Crystal record: KNiRhCl6 (P-31m)

KNiRhCl6 was derived from KNiRhCl6 (P312) by rearranging the Ni and Rh atoms into a pattern of space group P-31m.

Method
PBEsol: plane-wave DFT (VASP), gave the structure
PET-OMat-S: machine-learned potential, relaxed for itself

Computing times, on virtual CPUs of a shared Intel Xeon server
Method | k-points | One run
PBEsol (VASP) | 4×4×2 | not given
r2SCAN (GPAW) | 4×4×2 | 32 min on 8 CPUs
PET-OMat-S | n/a | under 1 s on 1 CPU
PBEsol+DMFT (w2dynamics) | 6×6×2 | not given
One run is the wall time to compute the 18-atom cell from scratch, at fixed geometry with those k-points, plus any analysis of its bands, orbitals and charges, which differs between methods. DMFT's k-points and times are for primitive cells, which can have fewer atoms, and one run covers its bands and all the iterations of its loop.

PBEsol often misses the gap of magnetic compounds like this one. The spins were started parallel, and another order may lie lower.

Properties
Property | Method and value
Formation energy (eV/atom) | PBEsol gives −0.908, PET-OMat-S gives −1.059
Spin moment per atom (μB) | PBEsol gives 0.17
Volume per atom (Å³) | PBEsol gives 25.21, PET-OMat-S gives 27.54

It has no band gap in PBEsol. The hybrid N12-SX in the program VASP has no result, as it failed a test of convergence. The hybrid HSE06 in the program VASP has no result, as it failed a test of convergence. Dynamical mean-field theory (PBEsol+DMFT in w2dynamics; U = 8.9 eV and J = 0.93 eV on Ni d; a static U of 4 eV on Cl p) describes the paramagnet at 600 K. Such results depend on U and J, and a gap is typically 0.6 eV off. The paramagnet is an insulator, whose states are 35% Ni d just below the gap and 0% just above. It has a gap of about 1.1 eV and unscreened d moments of up to 1.8 μB.

Stability
At 0 K, PET-OMat-S finds almost no stiffness against one strain. In PBEsol another ordering, of space group P-31c, lies 70 meV/atom lower.

Structure
The crystal is trigonal (P-31m). Its primitive cell in extended XYZ format, in Å:
18
Lattice="6.1173 0 0 -3.0587 5.2978 0 0 0 14.0006" pbc="T T T"
Cl 2.308 0.024 2.175
Cl 2.186 0.024 9.222
Cl -1.154 2.023 2.175
Cl -1.093 1.918 9.222
Cl 1.905 3.324 2.175
Cl 1.966 3.429 9.222
Cl -1.905 3.324 4.826
Cl -1.966 3.429 11.779
Cl 3.81 0.024 4.826
Cl 3.931 0.024 11.779
Cl 1.154 2.023 4.826
Cl 1.093 1.918 11.779
K 0 0.024 0.341
K 0 0.024 6.659
Ni 0 3.556 3.5
Ni 3.059 1.79 3.5
Rh 0 3.556 10.5
Rh 3.059 1.79 10.5